Relaxed structures: Sc2InGaO6

In Sc2InGaO6, every Sc atom was replaced by Al or Y. Each began in the structure of Sc2InGaO6, and the atoms and the lattice relaxed within its symmetry.

Sc2InGaO6 (P-6m2), unstable to distortion according to a learned potential, relaxed in PBE (VASP):
{"group": "P-6m2", "cell": {"a": 3.446, "c": 12.045}, "sites": [["Ga", "1f", "2/3", "1/3", 0.5], ["In", "1c", "1/3", "2/3", 0], ["O", "1a", 0, 0, 0], ["O", "1b", 0, 0, 0.5], ["O", "2h", "1/3", "2/3", 0.183], ["O", "2i", "2/3", "1/3", 0.3396], ["Sc", "2g", 0, 0, 0.2633]]}

Al2InGaO6 (P-6m2), unstable to distortion according to a learned potential, relaxed in PBE (VASP):
{"group": "P-6m2", "cell": {"a": 3.279, "c": 12.067}, "sites": [["Al", "2g", 0, 0, 0.2613], ["Ga", "1f", "2/3", "1/3", 0.5], ["In", "1c", "1/3", "2/3", 0], ["O", "1a", 0, 0, 0], ["O", "1b", 0, 0, 0.5], ["O", "2h", "1/3", "2/3", 0.1872], ["O", "2i", "2/3", "1/3", 0.3336]]}

Y2InGaO6 (P-6m2), unstable to distortion according to a learned potential, relaxed in PBE (VASP):
{"group": "P-6m2", "cell": {"a": 3.628, "c": 11.975}, "sites": [["Ga", "1f", "2/3", "1/3", 0.5], ["In", "1c", "1/3", "2/3", 0], ["O", "1a", 0, 0, 0], ["O", "1b", 0, 0, 0.5], ["O", "2h", "1/3", "2/3", 0.1799], ["O", "2i", "2/3", "1/3", 0.3429], ["Y", "2g", 0, 0, 0.2634]]}

Y2InGaO6 (P-6m2), held on the lattice of Sc2InGaO6, relaxed in PBE (VASP):
{"group": "P-6m2", "cell": {"a": 3.446, "c": 12.045}, "sites": [["Ga", "1f", "2/3", "1/3", 0.5], ["In", "1c", "1/3", "2/3", 0], ["O", "1a", 0, 0, 0], ["O", "1b", 0, 0, 0.5], ["O", "2h", "1/3", "2/3", 0.1762], ["O", "2i", "2/3", "1/3", 0.3442], ["Y", "2g", 0, 0, 0.2617]]}
